Relaxed structures: MnFeSeTe

Sheets with different numbers of (001) layers were taken from layered MnFeSeTe, stacked as in the bulk. Indices refer to the conventional cell of the ordered crystal (Pmm2). On the tetragonal axes of the simpler crystal in which Se and Te aren't told apart, (001) is of the type {001}. Each sheet stands free in vacuum, and its atoms and in-plane lattice relaxed.

A sheet of MnFeSeTe (Pmm2), 1 layer, spin-polarized, relaxed in PBE+D3(BJ) (VASP):
4
Lattice="3.5088 0 0 0 3.624 0 0 0 16.4218" pbc="T T F"
Se 0 1.812 6.489
Mn 0 0 8.048
Fe 1.754 1.812 8.114
Te 1.754 0 9.938

A sheet of MnFeSeTe (Pmm2), 2 layers, spin-polarized, relaxed in PBE+D3(BJ) (VASP):
8
Lattice="3.5493 0 0 0 3.5996 0 0 0 22.4381" pbc="T T F"
Se 0 1.8 6.506
Mn 0 0 8.067
Fe 1.775 1.8 8.106
Te 1.775 0 9.931
Se 0 1.8 12.5
Mn 0 0 14.076
Fe 1.775 1.8 14.114
Te 1.775 0 15.941

A sheet of MnFeSeTe (Pmm2), 3 layers, spin-polarized, relaxed in PBE+D3(BJ) (VASP):
12
Lattice="3.5474 0 0 0 3.6015 0 0 0 28.4543" pbc="T T F"
Se 0 1.801 6.49
Mn 0 0 8.052
Fe 1.774 1.801 8.093
Te 1.774 0 9.918
Se 0 1.801 12.516
Mn 0 0 14.081
Fe 1.774 1.801 14.121
Te 1.774 0 15.941
Se 0 1.801 18.531
Mn 0 0 20.103
Fe 1.774 1.801 20.143
Te 1.774 0 21.971
